Relaxed structures: Mg2CdZn3O6

In Mg2CdZn3O6, one Zn atom in 9 (site 1 of 3) was replaced by B, Al or Ag. All runs used one cell of 36 atoms, in which the atoms and the lattice relaxed.

Mg2CdZn3O6 (P3m1), relaxed in PBEsol (VASP):
{"group": "P3m1", "cell": {"a": 3.296, "c": 15.985}, "sites": [["Cd", "1a", 0, 0, 0.8375], ["Mg", "1a", 0, 0, 0.4922], ["Mg", "1c", "2/3", "1/3", 0.3317], ["O", "1a", 0, 0, 0.2975], ["O", "1a", 0, 0, 0.6159], ["O", "1a", 0, 0, 0.9764], ["O", "1c", "2/3", "1/3", 0.1371], ["O", "1c", "2/3", "1/3", 0.4551], ["O", "1c", "2/3", "1/3", 0.7761], ["Zn", "1a", 0, 0, 0.1741], ["Zn", "1c", "2/3", "1/3", 0.0131], ["Zn", "1c", "2/3", "1/3", 0.6538]]}

B substituting for Zn (site 1 of 3) in Mg2CdZn3O6 (P3m1), 1 in 9, spin-polarized, relaxed in PBEsol (VASP):
{"group": "P31m", "cell": {"a": 5.725, "c": 15.307}, "sites": [["B", "1a", 0, 0, 0.1811], ["Cd", "1a", 0, 0, 0.8194], ["Cd", "2b", "1/3", "2/3", 0.8536], ["Mg", "1a", 0, 0, 0.4896], ["Mg", "2b", "1/3", "2/3", 0.4819], ["Mg", "3c", 0, 0.6673, 0.3171], ["O", "1a", 0, 0, 0.2785], ["O", "1a", 0, 0, 0.6196], ["O", "1a", 0, 0, 0.9669], ["O", "2b", "1/3", "2/3", 0.021], ["O", "2b", "1/3", "2/3", 0.2871], ["O", "2b", "1/3", "2/3", 0.6107], ["O", "3c", 0, 0.6427, 0.7813], ["O", "3c", 0, 0.6718, 0.4457], ["O", "3c", 0, 0.748, 0.1503], ["Zn", "2b", "1/3", "2/3", 0.1601], ["Zn", "3c", 0, 0.6569, 0.6532], ["Zn", "3c", 0, 0.6921, 0.0185]]}

Al substituting for Zn (site 1 of 3) in Mg2CdZn3O6 (P3m1), 1 in 9, relaxed in PBEsol (VASP):
{"group": "P31m", "cell": {"a": 5.7, "c": 15.992}, "sites": [["Al", "1a", 0, 0, 0.1742], ["Cd", "1a", 0, 0, 0.8355], ["Cd", "2b", "1/3", "2/3", 0.8414], ["Mg", "1a", 0, 0, 0.4942], ["Mg", "2b", "1/3", "2/3", 0.4914], ["Mg", "3c", 0, 0.6651, 0.3299], ["O", "1a", 0, 0, 0.2864], ["O", "1a", 0, 0, 0.6165], ["O", "1a", 0, 0, 0.9778], ["O", "2b", "1/3", "2/3", 0.2943], ["O", "2b", "1/3", "2/3", 0.6139], ["O", "2b", "1/3", "2/3", 0.9855], ["O", "3c", 0, 0.6616, 0.777], ["O", "3c", 0, 0.6695, 0.4518], ["O", "3c", 0, 0.6961, 0.1422], ["Zn", "2b", "1/3", "2/3", 0.1708], ["Zn", "3c", 0, 0.6645, 0.6556], ["Zn", "3c", 0, 0.6706, 0.011]]}

Ag substituting for Zn (site 1 of 3) in Mg2CdZn3O6 (P3m1), 1 in 9, spin-polarized, relaxed in PBEsol (VASP):
{"group": "P31m", "cell": {"a": 5.736, "c": 16.038}, "sites": [["Ag", "1a", 0, 0, 0.1744], ["Cd", "1a", 0, 0, 0.8402], ["Cd", "2b", "1/3", "2/3", 0.8329], ["Mg", "1a", 0, 0, 0.4868], ["Mg", "2b", "1/3", "2/3", 0.4949], ["Mg", "3c", 0, 0.6632, 0.3351], ["O", "1a", 0, 0, 0.3163], ["O", "1a", 0, 0, 0.6128], ["O", "1a", 0, 0, 0.9773], ["O", "2b", "1/3", "2/3", 0.2987], ["O", "2b", "1/3", "2/3", 0.6187], ["O", "2b", "1/3", "2/3", 0.9704], ["O", "3c", 0, 0.6307, 0.1321], ["O", "3c", 0, 0.66, 0.4587], ["O", "3c", 0, 0.6731, 0.7746], ["Zn", "2b", "1/3", "2/3", 0.1758], ["Zn", "3c", 0, 0.6616, 0.0107], ["Zn", "3c", 0, 0.6708, 0.6526]]}
